Relaxed structures: GeSi5N8

One point defect at a time was put into GeSi5N8: Si vacancy (site 2 of 5); Ge interstitial. The perfect cell has 28 atoms. Its lattice was held, and the atoms relaxed.

A neutral Ge interstitial in GeSi5N8 (Pm), 28-atom cell, relaxed in PBE (VASP):
29
Lattice="0 -5.9099 0 7.7179 0 0 -3.846 -2.9549 6.7185" pbc="T T T"
Ge 7.707 -0.908 0.013
N 5.231 -5.941 0.18
N 5.222 -2.975 0.174
Si 5.261 -4.439 1.146
Si 5.227 -1.514 1.154
Si 2.256 -4.425 1.623
Si 2.288 -1.48 1.666
N 1.426 -2.945 2.08
N 1.486 -5.914 2.165
N 3.883 -4.451 2.217
N -1.04 -4.396 2.201
N -1.044 -1.445 2.216
N 3.894 -1.515 2.261
Si -0.207 -5.866 2.697
Si -0.215 -2.936 2.703
Si 4.071 -4.465 3.937
Si 4.07 -7.403 3.986
N 0.039 -5.869 4.43
N 4.889 -5.932 4.389
N 4.874 -2.989 4.41
N 0.037 -2.906 4.424
N 2.427 -4.4 4.61
N 2.472 -7.367 4.698
Si 1.627 -5.892 5.138
Si 1.618 -2.925 5.121
Ge -1.407 -5.874 5.57
Ge -1.386 -2.902 5.578
N -1.413 -7.342 6.624
N -1.363 -4.388 6.642
